Relaxed structures: HfNb2S6

In HfNb2S6, every Nb atom was replaced by Ti or Sn. Each began in the structure of HfNb2S6, and the atoms and the lattice relaxed within its symmetry.

HfNb2S6 (P-31m), relaxed in LDA (SIESTA):
{"group": "P-31m", "cell": {"a": 5.843, "c": 5.641}, "sites": [["Hf", "1a", 0, 0, 0], ["Nb", "2c", "1/3", "2/3", 0], ["S", "6k", 0, 0.3379, 0.7299]]}

HfTi2S6 (P-31m), relaxed in rVV10 (our DFT code):
{"group": "P-31m", "cell": {"a": 6.101, "c": 5.765}, "sites": [["Hf", "1a", 0, 0, 0], ["S", "6k", 0, 0.3447, 0.2484], ["Ti", "2c", "1/3", "2/3", 0]]}

HfTi2S6 (P-31m), relaxed in HSE06+D3(BJ) (our DFT code):
{"group": "P-31m", "cell": {"a": 5.959, "c": 5.571}, "sites": [["Hf", "1a", 0, 0, 0], ["S", "6k", 0, 0.3462, 0.2541], ["Ti", "2c", "1/3", "2/3", 0]]}

HfSn2S6 (P-31m), relaxed in r2SCAN+D3(BJ) (our DFT code):
{"group": "P-31m", "cell": {"a": 6.343, "c": 5.977}, "sites": [["Hf", "1a", 0, 0, 0], ["S", "6k", 0, 0.3337, 0.7566], ["Sn", "2c", "1/3", "2/3", 0]]}

HfSn2S6 (P-31m), relaxed in HSE06+D3(BJ) (our DFT code):
{"group": "P-31m", "cell": {"a": 6.282, "c": 5.77}, "sites": [["Hf", "1a", 0, 0, 0], ["S", "6k", 0, 0.3348, 0.2518], ["Sn", "2c", "1/3", "2/3", 0]]}

HfSn2S6 (P-31m), relaxed in LDA (SIESTA):
{"group": "P-31m", "cell": {"a": 6.305, "c": 5.653}, "sites": [["Hf", "1a", 0, 0, 0], ["S", "6k", 0, 0.3287, 0.2609], ["Sn", "2c", "1/3", "2/3", 0]]}

HfTi2S6 (P-31m), held on the lattice of HfNb2S6, relaxed in r2SCAN+D3(BJ) (our DFT code):
{"group": "P-31m", "cell": {"a": 5.97, "c": 5.874}, "sites": [["Hf", "1a", 0, 0, 0], ["S", "6k", 0, 0.3448, 0.2437], ["Ti", "2c", "1/3", "2/3", 0]]}

HfTi2S6 (P-31m), held on the lattice of HfNb2S6, relaxed in rVV10 (our DFT code):
{"group": "P-31m", "cell": {"a": 6.042, "c": 5.892}, "sites": [["Hf", "1a", 0, 0, 0], ["S", "6k", 0, 0.3448, 0.2459], ["Ti", "2c", "1/3", "2/3", 0]]}

HfTi2S6 (P-31m), held on the lattice of HfNb2S6, relaxed in HSE06+D3(BJ) (our DFT code):
{"group": "P-31m", "cell": {"a": 5.862, "c": 5.658}, "sites": [["Hf", "1a", 0, 0, 0], ["S", "6k", 0, 0.3463, 0.7454], ["Ti", "2c", "1/3", "2/3", 0]]}
